Ti4MoGeSi2 (Cmmm)

Ti4MoGeSi2 was modelled from Ti4MoGeSi2 (Imm2; itself made from TiSi by substitution) by rearranging the Ge and Mo atoms into a pattern of space group C2/m.

Method
r2SCAN: meta-GGA DFT (our DFT code), gave the structure
HSE06: hybrid DFT (our DFT code), at the r2SCAN geometry
PBEsol: plane-wave DFT (our DFT code), relaxed for itself

Computing times, on virtual CPUs of a shared Intel Xeon server
Method | k-points | One run
r2SCAN (our DFT code) | 6×6×6 | 2.8 min on 1 CPU
r2SCAN (VASP) | 6×6×6 | not given
PBEsol (our DFT code) | 6×6×6 | 2.5 min on 1 CPU
r2SCAN (our DFT code, second run) | 6×6×6 | 2.3 min on 1 CPU
HSE06 (our DFT code) | 6×6×6 | 1.8 min on 12 CPUs
HISS (our DFT code) | 6×6×6 | 2.2 min on 12 CPUs
One run is the wall time to compute the 16-atom cell from scratch, at fixed geometry with those k-points, plus any analysis of its bands, orbitals and charges, which differs between methods.

HSE06 tends to make a metal's bands too wide and its moments too large, so a GGA is often nearer to measurement. The density of states is a broadened average over interpolated bands, and can be 20% or more from the value at the Fermi level itself.

Structure
The crystal is orthorhombic (Cmmm). Its primitive cell in extended XYZ format, in Å:
16
Lattice="4.0262 -4.0264 0 4.025 4.0248 0 2.0131 -2.0132 7.3741" pbc="T T T"
Si 4.026 -4.026 1.821
Si 4.026 -0.001 1.836
Si 4.026 -4.026 5.539
Si 4.026 -0.001 5.524
Ti 8.054 -2.012 7.367
Ti 4.023 -2.016 7.367
Ti 6.041 0.001 7.367
Ti 6.036 -4.029 7.367
Ti 8.028 -2.003 3.68
Ti 4.049 -2.025 3.68
Ti 6.049 -0.025 3.68
Ti 6.028 -4.003 3.68
Ge 6.039 -2.014 1.833
Ge 6.039 -2.014 5.527
Mo 2.013 -2.013 1.92
Mo 2.013 -2.013 5.44

Properties
Property | Method and value
Formation energy (eV/atom) | r2SCAN gives −0.510, PBEsol gives −0.557
Volume per atom (Å³) | r2SCAN gives 14.94, PBEsol gives 14.63
Bulk modulus (GPa) | PBEsol gives 162
Density of states within 0.4 eV of E_F (states/eV per atom) | r2SCAN gives 0.68, HSE06 gives 0.54, PBEsol gives 0.73

It has no band gap in r2SCAN, and the states at the Fermi level are mainly Ti d. It has none in HSE06 or HISS either. The machine-learned potential SevenNet-0 has no result, as it relaxes the crystal to another structure.

Stability
At 0 K, PBEsol finds no imaginary vibration at the zone centre.